Relaxed structures: Mg3Pt2Ga4

In Mg3Pt2Ga4, every Mg atom was replaced by Zn or In. Each began in the structure of Mg3Pt2Ga4, and the atoms and the lattice relaxed within its symmetry.

Mg3Pt2Ga4 (C2/m), relaxed in PBEsol (GPAW):
{"group": "C2/m", "cell": {"a": 9.735, "b": 4.359, "c": 8.184, "beta": 119.8}, "sites": [["Ga", "4i", 0.0901, 0, 0.4207], ["Ga", "4i", 0.1881, 0.5, 0.0258], ["Mg", "2a", 0, 0, 0], ["Mg", "4i", 0.1623, 0.5, 0.6719], ["Pt", "4i", 0.1101, 0.5, 0.276]]}

Zn3Pt2Ga4 (C2/m), unstable to distortion according to a learned potential, relaxed in PBEsol (GPAW):
{"group": "C2/m", "cell": {"a": 7.801, "b": 4.508, "c": 8.38, "beta": 106.63}, "sites": [["Ga", "4i", 0.1632, 0.5, 0.9853], ["Ga", "4i", 0.2099, 0.5, 0.6113], ["Pt", "4i", 0.0933, 0.5, 0.2914], ["Zn", "2a", 0, 0, 0], ["Zn", "4i", 0.0757, 0, 0.7119]]}

In3Pt2Ga4 (C2/m), held on the lattice of Mg3Pt2Ga4, relaxed in r2SCAN (VASP):
{"group": "C2/m", "cell": {"a": 9.738, "b": 4.326, "c": 8.202, "beta": 119.35}, "sites": [["Ga", "4i", 0.094, 0, 0.4306], ["Ga", "4i", 0.192, 0.5, 0.0239], ["In", "2a", 0, 0, 0], ["In", "4i", 0.1636, 0.5, 0.6751], ["Pt", "4i", 0.1089, 0.5, 0.2728]]}

In3Pt2Ga4 (C2/m), held on the lattice of Mg3Pt2Ga4, relaxed in PBEsol (GPAW):
{"group": "C2/m", "cell": {"a": 9.735, "b": 4.359, "c": 8.184, "beta": 119.8}, "sites": [["Ga", "4i", 0.0903, 0, 0.4253], ["Ga", "4i", 0.1947, 0.5, 0.0295], ["In", "2a", 0, 0, 0], ["In", "4i", 0.1642, 0.5, 0.6742], ["Pt", "4i", 0.1081, 0.5, 0.2744]]}
